Relaxed structures: SrCa3Zn

Films of SrCa3Zn with (010) faces were cut to different thicknesses. Each has the bulk's composition, and bare surfaces. Indices refer to the conventional cell of the ordered crystal (Cm). The in-plane lattice was held at the bulk's, and all atoms relaxed.

The (010) surface of SrCa3Zn (Cm), 4.1 Å film, relaxed in r2SCAN:
20
Lattice="14.6193 -0.0149 0 -5.2822 12.5124 0 0 0 15.0608" pbc="T T F"
Sr 1.116 7.821 5.646
Sr 11.771 5.378 5.693
Ca 5.711 7.723 5.97
Ca 9.512 10.179 6.018
Ca 6.474 3.797 6.921
Ca 0.241 11.861 6.873
Ca 11.435 0.587 6.991
Ca 0.632 2.473 7.041
Zn 9.583 3.672 7.45
Zn -0.24 5.628 7.55
Zn -2.882 11.884 7.511
Zn 6.942 9.929 7.611
Ca -2.009 8.729 8.02
Ca 8.793 6.843 8.07
Ca 3.832 10.053 8.14
Ca 2.882 5.605 8.188
Ca 12.153 3.923 9.043
Ca 8.352 1.467 9.091
Sr 3.757 1.564 9.415
Sr 9.129 11.634 9.368

The (010) surface of SrCa3Zn (Cm), 4.1 Å film, relaxed in PBEsol:
20
Lattice="14.2547 -0.0004 0 -5.1381 12.404 0 0 0 15.0608" pbc="T T F"
Sr 1.104 7.754 5.727
Sr 11.479 5.466 5.765
Ca 5.57 7.666 6.023
Ca 9.288 9.981 6.061
Ca 0.292 11.78 6.826
Ca 11.131 0.531 6.933
Ca 6.274 3.752 6.878
Ca 0.637 2.52 6.984
Zn 9.342 3.627 7.375
Zn -2.796 11.812 7.424
Zn -0.227 5.61 7.637
Zn 6.773 9.829 7.686
Ca 8.562 6.733 8.128
Ca -1.932 8.722 8.077
Ca 2.862 5.578 8.235
Ca 3.705 9.954 8.183
Ca 8.139 1.464 9.038
Ca 11.857 3.779 9
Sr 3.673 1.552 9.334
Sr 8.91 11.668 9.296

The (010) surface of SrCa3Zn (Cm), 6.2 Å film, relaxed in r2SCAN:
30
Lattice="14.6193 -0.0149 0 -5.2822 12.5124 0 0 0 17.1216" pbc="T T F"
Sr 11.753 5.89 6.056
Sr 1.269 7.613 6.202
Ca 6.423 3.982 6.401
Ca 0.72 3.702 6.634
Ca 0.344 11.617 6.591
Ca 5.684 12.487 6.626
Ca 5.872 8.083 6.68
Ca 9.504 9.457 6.704
Zn 9.518 3.484 6.813
Zn -2.69 11.392 7.314
Sr 14.521 0.206 8.561
Ca 8.055 1.488 8.561
Sr 3.714 1.719 8.561
Ca 11.964 3.146 8.561
Ca 3.567 5.668 8.561
Zn -0.405 5.827 8.561
Ca 8.746 5.961 8.561
Ca -1.72 8.82 8.561
Ca 3.376 10.064 8.561
Zn 6.884 10.324 8.561
Zn -2.69 11.392 9.808
Zn 9.518 3.484 10.308
Ca 5.872 8.083 10.442
Ca 9.504 9.457 10.418
Ca 0.72 3.702 10.487
Ca 0.344 11.617 10.53
Ca 5.684 12.487 10.495
Ca 6.423 3.982 10.72
Sr 1.269 7.613 10.92
Sr 11.753 5.89 11.066

The (010) surface of SrCa3Zn (Cm), 6.2 Å film, relaxed in PBEsol:
30
Lattice="14.2547 -0.0004 0 -5.1381 12.404 0 0 0 17.1216" pbc="T T F"
Sr 11.5 5.892 6.17
Sr 1.267 7.566 6.235
Ca 6.202 3.945 6.448
Ca 0.401 11.541 6.602
Ca 5.528 12.359 6.649
Ca 0.736 3.651 6.668
Ca 5.684 7.985 6.707
Ca 9.265 9.393 6.739
Zn 9.279 3.475 6.816
Zn -2.603 11.32 7.294
Sr 14.151 0.213 8.561
Ca 7.863 1.493 8.561
Sr 3.635 1.685 8.561
Ca 11.675 3.103 8.561
Ca 3.442 5.602 8.561
Zn -0.317 5.791 8.561
Ca 8.492 5.917 8.561
Ca -1.612 8.809 8.561
Ca 3.287 9.984 8.561
Zn 6.687 10.218 8.561
Zn -2.603 11.32 9.828
Zn 9.279 3.475 10.305
Ca 5.684 7.985 10.415
Ca 9.265 9.393 10.383
Ca 0.736 3.651 10.453
Ca 0.401 11.541 10.52
Ca 5.528 12.359 10.473
Ca 6.202 3.945 10.674
Sr 1.267 7.566 10.887
Sr 11.5 5.892 10.952

The (010) surface of SrCa3Zn (Cm), 8.2 Å film, relaxed in r2SCAN:
40
Lattice="14.6193 -0.0149 0 -5.2822 12.5124 0 0 0 19.1825" pbc="T T F"
Sr 11.873 5.86 6.221
Sr 1.161 7.669 6.269
Ca 0.839 3.065 6.505
Ca 6.331 3.672 6.501
Ca 5.706 7.899 6.543
Ca 0.622 11.955 6.537
Ca 11.101 0.041 6.612
Ca 9.334 9.574 6.55
Zn -2.964 12.159 6.648
Zn 9.615 3.391 6.834
Zn -0.13 5.332 8.254
Zn 6.841 10.182 8.368
Ca 3.349 5.399 8.486
Ca 8.589 5.86 8.491
Ca -1.934 9.832 8.47
Ca 3.517 10.186 8.526
Sr 0.002 0.076 8.846
Ca 11.941 3.029 8.81
Sr 3.69 1.483 8.858
Ca 8.365 1.589 8.883
Sr -2.639 6.332 10.337
Sr 1.048 7.739 10.325
Ca 5.724 7.845 10.299
Ca 9.3 9.285 10.372
Ca 0.708 3.576 10.712
Ca 6.158 3.93 10.657
Ca 0.708 11.656 10.696
Ca 5.948 12.116 10.691
Zn 9.482 3.926 10.814
Zn -2.771 11.589 10.928
Zn 6.973 9.647 12.349
Zn -0.323 5.903 12.535
Ca 8.348 1.643 12.64
Ca 11.975 3.318 12.632
Ca 3.263 5.698 12.645
Ca 8.46 6.297 12.57
Ca -1.802 9.321 12.678
Ca 3.69 9.928 12.681
Sr 3.802 1.413 12.913
Sr 9.232 12.116 12.961

The (010) surface of SrCa3Zn (Cm), 8.2 Å film, relaxed in PBEsol:
40
Lattice="14.2547 -0.0004 0 -5.1381 12.404 0 0 0 19.1825" pbc="T T F"
Sr 11.59 5.846 6.3
Sr 1.153 7.615 6.335
Ca 0.837 3.045 6.565
Ca 6.144 3.649 6.56
Ca 5.548 7.841 6.603
Ca 9.116 9.503 6.602
Ca 0.612 11.851 6.571
Ca 10.822 0.04 6.672
Zn -2.843 12.025 6.69
Zn 9.366 3.403 6.896
Zn -0.093 5.303 8.31
Zn 6.666 10.088 8.424
Ca 3.257 5.351 8.524
Ca 8.355 5.855 8.513
Ca -1.844 9.715 8.487
Ca 3.426 10.11 8.56
Sr 0.004 0.069 8.849
Ca 11.667 3.015 8.821
Sr 3.615 1.48 8.856
Ca 8.128 1.569 8.881
Sr -2.566 6.271 10.334
Sr 1.046 7.682 10.327
Ca 5.559 7.771 10.302
Ca 9.098 9.217 10.361
Ca 5.995 3.908 10.623
Ca 0.725 3.513 10.696
Ca 0.688 11.553 10.658
Ca 5.786 12.057 10.669
Zn 9.235 3.886 10.758
Zn -2.662 11.505 10.873
Zn 6.797 9.605 12.287
Zn -0.274 5.823 12.492
Ca 8.253 6.242 12.511
Ca 8.117 1.639 12.579
Ca 11.685 3.301 12.581
Ca 3.181 5.649 12.611
Ca -1.732 9.247 12.618
Ca 3.575 9.851 12.623
Sr 3.722 1.413 12.848
Sr 9.021 12.048 12.882
